Relaxed structures: Y2ScGaN4

In Y2ScGaN4, one Y atom in 8 (site 2 of 2) was replaced by Sr or Ba. All runs used one cell of 32 atoms, in which the atoms and the lattice relaxed.

Sr substituting for Y (site 2 of 2) in Y2ScGaN4 (R3m), 1 in 8, relaxed in PBEsol:
{"group": "R3m", "cell": {"a": 6.601, "c": 31.612}, "sites": [["Ga", "3a", 0, 0, 0.4997], ["Ga", "9b", 0.0029, 0.5014, 0.4974], ["N", "3a", 0, 0, 0.1265], ["N", "3a", 0, 0, 0.3812], ["N", "3a", 0, 0, 0.6233], ["N", "3a", 0, 0, 0.8675], ["N", "9b", 0.0019, 0.501, 0.3815], ["N", "9b", 0.0117, 0.5058, 0.6257], ["N", "9b", 0.1693, 0.3385, 0.4591], ["N", "9b", 0.174, 0.348, 0.198], ["Sc", "3a", 0, 0, 0.7549], ["Sc", "9b", 0.1674, 0.3348, 0.0895], ["Sr", "3a", 0, 0, 0.2429], ["Y", "3a", 0, 0, 0.004], ["Y", "9b", 0.0009, 0.5004, 0.0031], ["Y", "9b", 0.1674, 0.3347, 0.579]]}

Ba substituting for Y (site 2 of 2) in Y2ScGaN4 (R3m), 1 in 8, relaxed in PBEsol:
{"group": "R3", "cell": {"a": 6.634, "c": 31.829}, "sites": [["Ba", "3a", 0, 0, 0.7569], ["Ga", "3a", 0, 0, 0.4983], ["Ga", "9b", 0.1679, 0.3433, 0.835], ["N", "3a", 0, 0, 0.1299], ["N", "3a", 0, 0, 0.3747], ["N", "3a", 0, 0, 0.6164], ["N", "3a", 0, 0, 0.8715], ["N", "9b", 0.0094, 0.5046, 0.8727], ["N", "9b", 0.025, 0.5107, 0.1344], ["N", "9b", 0.1678, 0.8318, 0.9496], ["N", "9b", 0.1743, 0.3496, 0.7041], ["Sc", "3a", 0, 0, 0.2439], ["Sc", "9b", 0.0017, 0.5018, 0.2415], ["Y", "3a", 0, 0, 0.9925], ["Y", "9b", 0.0015, 0.5019, 0.7514], ["Y", "9b", 0.167, 0.3342, 0.3274]]}
